Computed properties of Ca2FeNbO6 (Pmm2)

This crystal was derived from Ba2FeNbO6 (Pmm2; itself made from BaTiO3 by substitution) by replacing Ba by Ca.

PBE: plane-wave DFT (VASP), gave the structure
PET-OMat-S: machine-learned potential, relaxed for itself
r2SCAN: meta-GGA DFT (VASP), at the PBE geometry

Computing times, on virtual CPUs of a shared server
Method | k-points | One run
PBE (VASP) | 8×4×8 | 3.6 min on 8 CPUs
r2SCAN (VASP) | 8×4×8 | 17 min on 8 CPUs
PET-OMat-S | n/a | under 1 s on 1 CPU
One run is the wall time to compute the 10-atom cell from scratch, at fixed geometry with those k-points, plus any analysis of its bands, orbitals and charges, which differs between methods.

A machine-learned potential finds that this structure, once disturbed, distorts and gains at least 70 meV per atom. The density of states is a broadened average over interpolated bands, and can be 20% or more from the value at the Fermi level itself. PBE often misses the gap of magnetic compounds like this one. The spins were started parallel, and another order may lie lower.

Property | Method and value
Formation energy (eV/atom) | PBE gives −2.487
Spin moment per atom (μB) | PBE gives 0.40, r2SCAN gives 0.47
Volume per atom (Å³) | PBE gives 12.49, PET-OMat-S gives 12.96
Bulk modulus (GPa) | PET-OMat-S gives 95
Density of states at E_F (states/eV per atom) | PBE gives 0.21, r2SCAN gives 0.10

It has no band gap in PBE, and the states at the Fermi level are mainly Fe d.

At 0 K, PET-OMat-S finds it unstable, with imaginary vibration in a supercell of 40 atoms (down to 145i cm⁻¹).

The crystal is orthorhombic (Pmm2). Its primitive cell in fractional coordinates:
a, b, c = 3.877, 8, 4.029 Å; α, β, γ = 90°, 90°, 90°
O 0.5 0 0.023
O 0 0.2443 0.9771
O 0 0 0.4729
O 0.5 0.5 0.9027
O 0 0.7557 0.9771
O 0 0.5 0.4182
Fe 0 0.5 0.8926
Nb 0 0 0.932
Ca 0.5 0.2906 0.3421
Ca 0.5 0.7094 0.3421